Relaxed structures: Pb3SeTe2

In Pb3SeTe2, every Pb atom was replaced by Ge, Cd or Sn. Each began in the structure of Pb3SeTe2, and the atoms and the lattice relaxed within its symmetry.

Ge3SeTe2 (C2/c), unstable to distortion according to a learned potential, relaxed in PBEsol:
{"group": "C2/c", "cell": {"a": 7.082, "b": 12.313, "c": 7.097, "beta": 109.48}, "sites": [["Ge", "4d", 0.25, 0.25, 0.5], ["Ge", "8f", 0.2348, 0.0789, 0.9997], ["Se", "4e", 0, 0.0878, 0.25], ["Te", "4e", 0, 0.2555, 0.75], ["Te", "4e", 0, 0.4172, 0.25]]}
